Relaxed structures: HfZrCN

The amount of W in HfZrCN was varied, by putting it in place of one Zr atom in cells of 36 and 16 atoms. In each cell the atoms and the lattice relaxed.

W substituting for Zr in HfZrCN (P3m1), 11.1% W, relaxed in PBE (VASP):
{"group": "R3m", "cell": {"a": 9.604, "c": 16.547}, "sites": [["C", "9b", 0.2131, 0.1066, 0.9453], ["C", "9b", 0.2219, 0.4438, 0.9425], ["C", "9b", 0.2219, 0.4439, 0.278], ["Hf", "9b", 0.1096, 0.5548, 0.1965], ["Hf", "9b", 0.1101, 0.555, 0.5291], ["Hf", "9b", 0.1111, 0.2222, 0.1955], ["N", "9b", 0.2123, 0.1062, 0.1092], ["N", "9b", 0.2216, 0.1108, 0.4464], ["N", "9b", 0.2222, 0.4444, 0.4464], ["W", "3a", 0, 0, 0.0182], ["Zr", "3a", 0, 0, 0.3606], ["Zr", "3a", 0, 0, 0.6932], ["Zr", "18c", 0.0008, 0.3361, 0.6935]]}

W substituting for Zr in HfZrCN (P3m1), 25% W, relaxed in PBE (VASP):
16
Lattice="-3.182 0.0064 -5.496 3.182 0.0064 -5.496 3.182 -5.5101 0.0064" pbc="T T T"
C 1.591 -2.735 -8.268
C 3.235 -5.477 -8.224
W 4.773 -4.574 -7.017
Zr 1.591 -4.566 -6.865
Zr 0.015 -1.835 -6.87
Zr 3.167 -1.835 -6.87
N 3.25 -5.473 -5.505
N 6.296 -5.473 -5.505
N 4.773 -2.822 -5.517
N 1.591 -2.744 -5.454
Hf -0.015 -3.668 -4.101
Hf 3.197 -3.668 -4.101
Hf -1.591 -0.928 -4.071
Hf 1.591 -0.908 -4.06
C 3.129 -5.483 -2.728
C 1.591 -2.809 -2.718
